Computed properties of SrSn2Te3 (P-3m1)

The starting structure is a calculated one from the Open Quantum Materials Database.

How was it computed?
VASP relaxed the cell in r2SCAN, with PBE PAW potentials (Sr_sv, Sn_d, Te), a 520 eV cutoff, Gaussian smearing of 0.02 eV. That geometry also served for the hybrid HSE06 (VASP).

Computing times, on virtual CPUs of a shared Intel Xeon server
Method | k-points | One run
r2SCAN (VASP) | 7×7×2 | not given
GLLB-SC (GPAW) | 7×7×2 | 86 s on 2 CPUs
TM (VASP) | 7×7×2 | not given
HSE06 (VASP) | 4×4×1 | not given
Hartree-Fock (VASP) | 4×4×1 | not given
One run is the wall time to compute the 6-atom cell from scratch, at fixed geometry with those k-points, plus any analysis of its bands, orbitals and charges, which differs between methods.

Spin-orbit coupling is left out of the properties listed below, though the crystal holds Te. For the thermal conductivity, force constants were fitted to randomly displaced supercells, with k-meshes of their own, for the phonons' Boltzmann equation with three-phonon, four-phonon and isotope scattering. The crystal is perfect, ordered and at its 0 K volume, and conduction and scattering by electrons are left out. With r2SCAN or PBEsol, half of about 90 measured crystals came within a fifth and nine in ten within a factor of 2, not counting the softest and most anharmonic, for which no value is given. Heat that tunnels between modes is added, by Wigner's formula. Where no program gave Born charges under r2SCAN, PBEsol's were used, which in eleven tests changed a value by up to 4%. Where vibrations are sensitive to thermal motion, as here, PBEsol has typically come out a sixth too low. A learned potential lacks long-range dipole forces, and is typically 10 to 25% from DFT.

Where are the atoms?
The crystal is trigonal (P-3m1). Its primitive cell in POSCAR format:
SrSn2Te3
1.0
4.5936 0 0
-2.2968 3.9782 0
0 0 11.3269
Sr Sn Te
1 2 3
Direct
0 0 0
0.3333 0.6667 0.3403
0.6667 0.3333 0.6597
0 0 0.5
0.3333 0.6667 0.8222
0.6667 0.3333 0.1778

What does the calculation predict?
Property | r2SCAN | HSE06
Band gap (eV) | 0.90 | 1.07
Formation energy (eV/atom) | −0.811 | n/a
Volume per atom (Å³) | 34.50 | n/a
Mean lattice thermal conductivity at 300 K (W/(m K)) | 0.835 | n/a

In r2SCAN the gap is direct; the valence edge is mainly Te p and Sn s; the conduction edge is mainly Sn p and Te s. Hartree-Fock typically makes a semiconductor's gap 5.9 eV too wide. Hartree-Fock in the program VASP disagrees on the band gap, giving 4.89 eV. PBEsol in the program VASP disagrees on the band gap, giving 0.58 eV.

What is known of its stability?
At 0 K, r2SCAN finds no imaginary vibration at the zone centre.